Crystal record: Ni6CuAu (P2/m)

This crystal was derived from Ni3Cu (C2/m) by making a 1 + 1 superlattice of Cu and Au (010) planes ({110} on the underlying cubic axes).

Method
The geometry is from PBEsol (VASP, 500 eV cutoff) under symmetry constraints. Single-point runs followed with r2SCAN (VASP) and TM (VASP). Values from the machine-learned potential MACE-MPA-0 follow a separate relaxation.

Computing times, on virtual CPUs of a shared Intel Xeon server
Method | k-points | One run
PBEsol (VASP) | 15×9×5 | not given
r2SCAN (VASP) | 15×9×5 | not given
TM (VASP) | 15×9×5 | not given
MACE-MPA-0 | n/a | under 1 s on 1 CPU
PBEsol+DMFT (w2dynamics) | 14×8×4 | 17 min on 16 CPUs
One run is the wall time to compute the 8-atom cell from scratch, at fixed geometry with those k-points, plus any analysis of its bands, orbitals and charges, which differs between methods. DMFT's k-points and times are for primitive cells, which can have fewer atoms, and one run covers its bands and all the iterations of its loop.

TM is Tao and Mo's meta-GGA, which comes from an expansion of the density matrix. The density of states is a broadened average over interpolated bands, and can be 20% or more from the value at the Fermi level itself. The spins were started parallel, and another order may lie lower.

Properties
Formation energy (eV/atom): PBEsol gives 0.090, MACE-MPA-0 gives 0.100
Spin moment per atom (μB): PBEsol gives 0.38, r2SCAN gives 0.47, TM gives 0.42
Volume per atom (Å³): PBEsol gives 11.43, MACE-MPA-0 gives 12.00
Bulk modulus (GPa): MACE-MPA-0 gives 175
Density of states within 0.4 eV of E_F (states/eV per atom): PBEsol gives 1.44, r2SCAN gives 1.01, TM gives 1.20

It has no band gap in PBEsol, and the states at the Fermi level are mainly Ni d. Dynamical mean-field theory (PBEsol+DMFT in w2dynamics; U = 8.5 eV and J = 0.93 eV on Ni d) describes the paramagnet at 600 K. Such results depend on U and J. The paramagnet is a Fermi liquid. It has a mass enhancement of 2.4 and no large unscreened d moment.

Stability
At 0 K, MACE-MPA-0 finds no imaginary vibration in a supercell of 64 atoms. In PBEsol it is unstable against its elements.

Structure
The crystal is monoclinic, P2/m (No. 10), with a = 4.357 Å, b = 2.567 Å, c = 8.325 Å, β = 100.9°. Its sites are Ni 1a (0, 0, 0), 1f (0, 1/2, 1/2), 2m (0.240, 0, 0.756), 2n (0.239, 1/2, 0.236); Au 1g (1/2, 0, 1/2); Cu 1e (1/2, 1/2, 0).